Relaxed structures: Al4N2PSb

In Al4N2PSb, every Al atom was replaced by B, Ga or In. Each began in the structure of Al4N2PSb, and the atoms and the lattice relaxed within its symmetry.

Al4N2PSb (R3m), unstable to distortion according to a learned potential, relaxed in r2SCAN+rVV10 (VASP):
{"group": "R3m", "cell": {"a": 3.211, "c": 43.865}, "sites": [["Al", "3a", 0, 0, 0.0144], ["Al", "3a", 0, 0, 0.2639], ["Al", "3a", 0, 0, 0.4603], ["Al", "3a", 0, 0, 0.7375], ["N", "3a", 0, 0, 0.4162], ["N", "3a", 0, 0, 0.6936], ["P", "3a", 0, 0, 0.9604], ["Sb", "3a", 0, 0, 0.2037]]}

Al4N2PSb (R3m), unstable to distortion according to a learned potential, relaxed in rev-vdW-DF2 (VASP):
{"group": "R3m", "cell": {"a": 3.223, "c": 43.595}, "sites": [["Al", "3a", 0, 0, 0.2616], ["Al", "3a", 0, 0, 0.5379], ["Al", "3a", 0, 0, 0.7375], ["Al", "3a", 0, 0, 0.9854], ["N", "3a", 0, 0, 0.3061], ["N", "3a", 0, 0, 0.5827], ["P", "3a", 0, 0, 0.0401], ["Sb", "3a", 0, 0, 0.7987]]}

B4N2PSb (R3m), unstable to distortion according to a learned potential, relaxed in rev-vdW-DF2 (VASP):
{"group": "R3m", "cell": {"a": 2.865, "c": 35.902}, "sites": [["B", "3a", 0, 0, 0.0123], ["B", "3a", 0, 0, 0.2698], ["B", "3a", 0, 0, 0.4587], ["B", "3a", 0, 0, 0.736], ["N", "3a", 0, 0, 0.4171], ["N", "3a", 0, 0, 0.6934], ["P", "3a", 0, 0, 0.9576], ["Sb", "3a", 0, 0, 0.2051]]}

Ga4N2PSb (R3m), relaxed in rev-vdW-DF2 (VASP):
{"group": "R3m", "cell": {"a": 3.303, "c": 44.123}, "sites": [["Ga", "3a", 0, 0, 0.0127], ["Ga", "3a", 0, 0, 0.2629], ["Ga", "3a", 0, 0, 0.4642], ["Ga", "3a", 0, 0, 0.738], ["N", "3a", 0, 0, 0.4177], ["N", "3a", 0, 0, 0.6928], ["P", "3a", 0, 0, 0.9586], ["Sb", "3a", 0, 0, 0.2031]]}

In4N2PSb (R3m), unstable to distortion according to a learned potential, relaxed in rev-vdW-DF2 (VASP):
{"group": "R3m", "cell": {"a": 3.586, "c": 47.3}, "sites": [["In", "3a", 0, 0, 0.0118], ["In", "3a", 0, 0, 0.2597], ["In", "3a", 0, 0, 0.4681], ["In", "3a", 0, 0, 0.7396], ["N", "3a", 0, 0, 0.4205], ["N", "3a", 0, 0, 0.693], ["P", "3a", 0, 0, 0.957], ["Sb", "3a", 0, 0, 0.2001]]}

Ga4N2PSb (R3m), held on the lattice of Al4N2PSb, relaxed in r2SCAN+rVV10 (VASP):
{"group": "R3m", "cell": {"a": 3.21, "c": 43.84}, "sites": [["Ga", "3a", 0, 0, 0.2618], ["Ga", "3a", 0, 0, 0.5357], ["Ga", "3a", 0, 0, 0.7377], ["Ga", "3a", 0, 0, 0.9876], ["N", "3a", 0, 0, 0.3069], ["N", "3a", 0, 0, 0.5818], ["P", "3a", 0, 0, 0.0414], ["Sb", "3a", 0, 0, 0.7972]]}

Ga4N2PSb (R3m), held on the lattice of Al4N2PSb, relaxed in rev-vdW-DF2 (VASP):
{"group": "R3m", "cell": {"a": 3.223, "c": 43.592}, "sites": [["Ga", "3a", 0, 0, 0.2609], ["Ga", "3a", 0, 0, 0.5339], ["Ga", "3a", 0, 0, 0.7392], ["Ga", "3a", 0, 0, 0.9873], ["N", "3a", 0, 0, 0.3066], ["N", "3a", 0, 0, 0.5808], ["P", "3a", 0, 0, 0.0417], ["Sb", "3a", 0, 0, 0.7996]]}
